Computed properties of Y2InGaO6 (P-6m2)

This crystal was derived from Sc2InGaO6 (P-6m2; itself made from ScGaO3 by substitution) by replacing Sc by Y.

Method
Structure relaxed by PBEsol in the program Quantum ESPRESSO. Also run on that structure: G0W0@PBEsol (VASP). Relaxed separately: the machine-learned potential MACE-MPA-0.

Computing times, on virtual CPUs of a shared server
Method | k-points | One run
PBEsol (Quantum ESPRESSO) | 9×9×2 | 3.2 min on 2 CPUs
SCAN (VASP) | 9×9×2 | not given
r2SCAN0 (VASP) | 5×5×1 | not given
G0W0@PBEsol (VASP) | 4×4×1 | not given
MACE-MPA-0 | n/a | under 1 s on 1 CPU
One run is the wall time to compute the 10-atom cell from scratch, at fixed geometry with those k-points, plus any analysis of its bands, orbitals and charges, which differs between methods.

A machine-learned potential finds that this structure, once disturbed, distorts and gains at least 8 meV per atom. The G0W0@PBEsol k-mesh misses a band edge, which was reached by a step of 0.20 eV along the PBEsol bands.

Structure
The crystal is hexagonal, P-6m2 (No. 187), with a = 3.584 Å, c = 11.806 Å. Its sites are O 2i (2/3, 1/3, 0.3207), 1b (0, 0, 1/2), 1a (0, 0, 0), 2h (1/3, 2/3, 0.1576); Y 2g (0, 0, 0.2372); Ga 1c (1/3, 2/3, 0); In 1f (2/3, 1/3, 1/2).

Properties
Property | Method and value
Band gap (eV) | PBEsol gives 2.33, G0W0@PBEsol gives 3.85
Formation energy (eV/atom) | PBEsol gives −2.728, MACE-MPA-0 gives −2.786
Volume per atom (Å³) | PBEsol gives 13.14, MACE-MPA-0 gives 13.73
Bulk modulus (GPa) | MACE-MPA-0 gives 155
Harmonic-mean electron mass (m_e) | PBEsol gives 0.375
Harmonic-mean hole mass (m_e) | PBEsol gives 1.15

In PBEsol the gap is indirect; the valence edge is mainly O p. The hybrid r2SCAN0 in the program VASP disagrees on the band gap, giving 5.00 eV.

Stability
At 0 K, MACE-MPA-0 finds it unstable, with imaginary vibration in a supercell of 40 atoms (down to 108i cm⁻¹).